Relaxed structures: Hf3TaSe6Te2

In Hf3TaSe6Te2, every Hf atom was replaced by Ti, Mo or Sn. Each began in the structure of Hf3TaSe6Te2, and the atoms and the lattice relaxed within its symmetry.

Hf3TaSe6Te2 (P2/m), relaxed in r2SCAN+rVV10 (our DFT code):
{"group": "P2/m", "cell": {"a": 6.468, "b": 3.721, "c": 12.863, "beta": 90.44}, "sites": [["Hf", "1a", 0, 0, 0], ["Hf", "1e", 0.5, 0.5, 0], ["Hf", "1h", 0.5, 0.5, 0.5], ["Se", "2m", 0.3248, 0, 0.3799], ["Se", "2m", 0.3317, 0, 0.8778], ["Se", "2n", 0.1695, 0.5, 0.1223], ["Ta", "1c", 0, 0, 0.5], ["Te", "2n", 0.1619, 0.5, 0.6419]]}

Hf3TaSe6Te2 (P2/m), relaxed in rev-vdW-DF2 (CP2K):
{"group": "P2/m", "cell": {"a": 6.454, "b": 3.72, "c": 12.872, "beta": 90.41}, "sites": [["Hf", "1a", 0, 0, 0], ["Hf", "1e", 0.5, 0.5, 0], ["Hf", "1h", 0.5, 0.5, 0.5], ["Se", "2m", 0.3257, 0, 0.378], ["Se", "2m", 0.3322, 0, 0.8765], ["Se", "2n", 0.1695, 0.5, 0.1237], ["Ta", "1c", 0, 0, 0.5], ["Te", "2n", 0.1624, 0.5, 0.6441]]}

Ti3TaSe6Te2 (P2/m), relaxed in rVV10 (our DFT code):
{"group": "P2/m", "cell": {"a": 6.268, "b": 3.61, "c": 12.727, "beta": 90.06}, "sites": [["Se", "2m", 0.3343, 0, 0.1207], ["Se", "2m", 0.336, 0, 0.6223], ["Se", "2n", 0.1675, 0.5, 0.8787], ["Ta", "1c", 0, 0, 0.5], ["Te", "2n", 0.1696, 0.5, 0.3522], ["Ti", "1a", 0, 0, 0], ["Ti", "1e", 0.5, 0.5, 0], ["Ti", "1h", 0.5, 0.5, 0.5]]}

Ti3TaSe6Te2 (P2/m), relaxed in rev-vdW-DF2 (CP2K):
{"group": "P2/m", "cell": {"a": 6.2, "b": 3.576, "c": 12.771, "beta": 90.03}, "sites": [["Se", "2m", 0.3343, 0, 0.12], ["Se", "2m", 0.3353, 0, 0.6214], ["Se", "2n", 0.1676, 0.5, 0.8794], ["Ta", "1c", 0, 0, 0.5], ["Te", "2n", 0.1698, 0.5, 0.353], ["Ti", "1a", 0, 0, 0], ["Ti", "1e", 0.5, 0.5, 0], ["Ti", "1h", 0.5, 0.5, 0.5]]}

Mo3TaSe6Te2 (P2/m), unstable to distortion according to a learned potential, relaxed in rVV10 (our DFT code):
{"group": "P2/m", "cell": {"a": 5.979, "b": 3.458, "c": 13.368, "beta": 90.28}, "sites": [["Mo", "1a", 0, 0, 0], ["Mo", "1e", 0.5, 0.5, 0], ["Mo", "1h", 0.5, 0.5, 0.5], ["Se", "2m", 0.3355, 0, 0.1242], ["Se", "2m", 0.3371, 0, 0.6249], ["Se", "2n", 0.1667, 0.5, 0.8749], ["Ta", "1c", 0, 0, 0.5], ["Te", "2n", 0.1692, 0.5, 0.3533]]}

Mo3TaSe6Te2 (P2/m), unstable to distortion according to a learned potential, relaxed in rev-vdW-DF2 (CP2K):
{"group": "P2/m", "cell": {"a": 5.917, "b": 3.426, "c": 13.419, "beta": 90.24}, "sites": [["Mo", "1a", 0, 0, 0], ["Mo", "1e", 0.5, 0.5, 0], ["Mo", "1h", 0.5, 0.5, 0.5], ["Se", "2m", 0.3355, 0, 0.1231], ["Se", "2m", 0.3367, 0, 0.6235], ["Se", "2n", 0.1667, 0.5, 0.876], ["Ta", "1c", 0, 0, 0.5], ["Te", "2n", 0.169, 0.5, 0.354]]}

Sn3TaSe6Te2 (P2/m), relaxed in rVV10 (our DFT code):
{"group": "P2/m", "cell": {"a": 7.008, "b": 3.883, "c": 12.374, "beta": 90.2}, "sites": [["Se", "2m", 0.2953, 0, 0.6243], ["Se", "2m", 0.336, 0, 0.1301], ["Se", "2n", 0.1696, 0.5, 0.8702], ["Sn", "1a", 0, 0, 0], ["Sn", "1e", 0.5, 0.5, 0], ["Sn", "1h", 0.5, 0.5, 0.5], ["Ta", "1c", 0, 0, 0.5], ["Te", "2n", 0.1543, 0.5, 0.3548]]}

Sn3TaSe6Te2 (P2/m), relaxed in rev-vdW-DF2 (CP2K):
{"group": "P2/m", "cell": {"a": 6.958, "b": 3.867, "c": 12.466, "beta": 90.26}, "sites": [["Se", "2m", 0.2942, 0, 0.6231], ["Se", "2m", 0.3357, 0, 0.129], ["Se", "2n", 0.1692, 0.5, 0.8712], ["Sn", "1a", 0, 0, 0], ["Sn", "1e", 0.5, 0.5, 0], ["Sn", "1h", 0.5, 0.5, 0.5], ["Ta", "1c", 0, 0, 0.5], ["Te", "2n", 0.1533, 0.5, 0.3563]]}

Ti3TaSe6Te2 (P2/m), held on the lattice of Hf3TaSe6Te2, relaxed in r2SCAN+rVV10 (our DFT code):
{"group": "P2/m", "cell": {"a": 6.468, "b": 3.721, "c": 12.862, "beta": 90.46}, "sites": [["Se", "2m", 0.3312, 0, 0.3864], ["Se", "2m", 0.3318, 0, 0.887], ["Se", "2n", 0.169, 0.5, 0.1132], ["Ta", "1c", 0, 0, 0.5], ["Te", "2n", 0.17, 0.5, 0.6401], ["Ti", "1a", 0, 0, 0], ["Ti", "1e", 0.5, 0.5, 0], ["Ti", "1h", 0.5, 0.5, 0.5]]}

Ti3TaSe6Te2 (P2/m), held on the lattice of Hf3TaSe6Te2, relaxed in rVV10 (our DFT code):
{"group": "P2/m", "cell": {"a": 6.541, "b": 3.765, "c": 12.858, "beta": 90.4}, "sites": [["Se", "2m", 0.3319, 0, 0.384], ["Se", "2m", 0.3322, 0, 0.8848], ["Se", "2n", 0.1688, 0.5, 0.1155], ["Ta", "1c", 0, 0, 0.5], ["Te", "2n", 0.17, 0.5, 0.6428], ["Ti", "1a", 0, 0, 0], ["Ti", "1e", 0.5, 0.5, 0], ["Ti", "1h", 0.5, 0.5, 0.5]]}

Ti3TaSe6Te2 (P2/m), held on the lattice of Hf3TaSe6Te2, relaxed in rev-vdW-DF2 (CP2K):
{"group": "P2/m", "cell": {"a": 6.455, "b": 3.719, "c": 12.875, "beta": 90.41}, "sites": [["Se", "2m", 0.3315, 0, 0.3843], ["Se", "2m", 0.3322, 0, 0.885], ["Se", "2n", 0.1689, 0.5, 0.1154], ["Ta", "1c", 0, 0, 0.5], ["Te", "2n", 0.1702, 0.5, 0.6424], ["Ti", "1a", 0, 0, 0], ["Ti", "1e", 0.5, 0.5, 0], ["Ti", "1h", 0.5, 0.5, 0.5]]}
